Crystal record: MgScPd2 (Cmmm)

This crystal was built from MgZrPd2 (P4/mmm) by rearranging the Mg and Zr atoms into a pattern of space group Cmmm, then replacing Zr by Sc.

r2SCAN: meta-GGA DFT (VASP), gave the structure
PBEsol: plane-wave DFT (VASP), relaxed for itself
PET-MAD-S 1.6: machine-learned potential, relaxed for itself

Computing times, on virtual CPUs of a shared AMD EPYC server
Method | k-points | One run
r2SCAN (VASP) | 7×7×13 | 4.3 min on 4 CPUs
PBEsol (VASP) | 7×7×13 | 3.5 min on 2 CPUs
TM (VASP) | 7×7×13 | 7.5 min on 2 CPUs
PET-MAD-S 1.6 | n/a | under 1 s on 1 CPU
One run is the wall time to compute the 8-atom cell from scratch, at fixed geometry with those k-points, plus any analysis of its bands, orbitals and charges, which differs between methods.

The density of states is a broadened average over interpolated bands, and can be 20% or more from the value at the Fermi level itself.

The crystal is orthorhombic (Cmmm). Its primitive cell in POSCAR format:
MgScPd2
1.0
0 -6.4892 -3.2335
0 6.4892 -3.2335
3.2248 0 0
Mg Sc Pd
2 2 4
Direct
0.0013 0.9987 0
0.2487 0.7513 0
0.4984 0.5016 0
0.7516 0.2484 0
0.3783 0.1283 0.5
0.8717 0.6217 0.5
0.625 0.875 0.5
0.125 0.375 0.5

At 0 K, PET-MAD-S 1.6 finds no imaginary vibration in a supercell of 32 atoms.

Property | Method and value
Formation energy (eV/atom) | r2SCAN gives −0.833, PBEsol gives −0.801, PET-MAD-S 1.6 gives −0.831
Volume per atom (Å³) | r2SCAN gives 16.92, PBEsol gives 16.58, PET-MAD-S 1.6 gives 17.00
Bulk modulus (GPa) | PET-MAD-S 1.6 gives 88
Density of states at E_F (states/eV per atom) | r2SCAN gives 0.49, PBEsol gives 0.52

It has no band gap in r2SCAN, and the states at the Fermi level are mainly Pd d, Sc d and Pd p.